Relaxed structures: AlSb

One point defect at a time was put into strained AlSb: Al vacancy; Sb-on-Al antisite; Sb vacancy. The perfect cell has 54 atoms. Its lattice was held, and the atoms relaxed.

AlSb (I-4m2), under +1.6% of biaxial strain in the (001) plane, relaxed in PBEsol:
{"group": "I-4m2", "cell": {"a": 4.425, "c": 6.055}, "sites": [["Al", "2a", 0, 0, 0], ["Sb", "2c", 0, 0.5, 0.25]]}

A neutral Al vacancy in AlSb (I-4m2), under +1.6% of biaxial strain in the (001) plane, 54-atom cell, spin-polarized, relaxed in PBEsol:
{"group": "I-4m2", "cell": {"a": 13.275, "c": 18.164}, "sites": [["Al", "4e", 0, 0, 0.332], ["Al", "8g", 0.1668, 0.1668, 0.5], ["Al", "8i", 0, 0.3312, 0.9987], ["Al", "8i", 0, 0.3324, 0.3325], ["Al", "8i", 0, 0.3329, 0.6671], ["Al", "16j", 0.1633, 0.1655, 0.8372], ["Sb", "2c", 0, 0.5, 0.25], ["Sb", "4f", 0, 0.5, 0.5841], ["Sb", "8h", 0.1671, 0.3329, 0.75], ["Sb", "8i", 0, 0.155, 0.9267], ["Sb", "8i", 0, 0.166, 0.5836], ["Sb", "8i", 0, 0.1661, 0.248], ["Sb", "16j", 0.1662, 0.3335, 0.4166]]}

A neutral Sb-on-Al antisite in AlSb (I-4m2), under +1.6% of biaxial strain in the (001) plane, 54-atom cell, relaxed in PBEsol:
{"group": "I-4m2", "cell": {"a": 13.275, "c": 18.164}, "sites": [["Al", "4f", 0, 0.5, 0.5832], ["Al", "8h", 0.1664, 0.3336, 0.75], ["Al", "8i", 0, 0.163, 0.2509], ["Al", "8i", 0, 0.1669, 0.5831], ["Al", "8i", 0, 0.167, 0.9168], ["Al", "16j", 0.1673, 0.3312, 0.4178], ["Sb", "2b", 0, 0, 0.5], ["Sb", "2c", 0, 0.5, 0.25], ["Sb", "4e", 0, 0, 0.1662], ["Sb", "8g", 0.1668, 0.1668, 0], ["Sb", "8i", 0, 0.3179, 0.1594], ["Sb", "8i", 0, 0.3335, 0.8335], ["Sb", "8i", 0, 0.3335, 0.4998], ["Sb", "16j", 0.1662, 0.167, 0.6666]]}

A neutral Sb vacancy in AlSb (I-4m2), under +1.6% of biaxial strain in the (001) plane, 54-atom cell, spin-polarized, relaxed in PBEsol:
{"group": "I-4m2", "cell": {"a": 13.275, "c": 18.164}, "sites": [["Al", "2a", 0, 0, 0], ["Al", "4e", 0, 0, 0.3338], ["Al", "8g", 0.1665, 0.1665, 0.5], ["Al", "8i", 0, 0.3341, 0.0023], ["Al", "8i", 0, 0.3343, 0.6667], ["Al", "8i", 0, 0.3455, 0.3212], ["Al", "16j", 0.1662, 0.1671, 0.8342], ["Sb", "4f", 0, 0.5, 0.5822], ["Sb", "8h", 0.1666, 0.3334, 0.75], ["Sb", "8i", 0, 0.1671, 0.5835], ["Sb", "8i", 0, 0.1677, 0.2486], ["Sb", "8i", 0, 0.1679, 0.9181], ["Sb", "16j", 0.1629, 0.3345, 0.413]]}
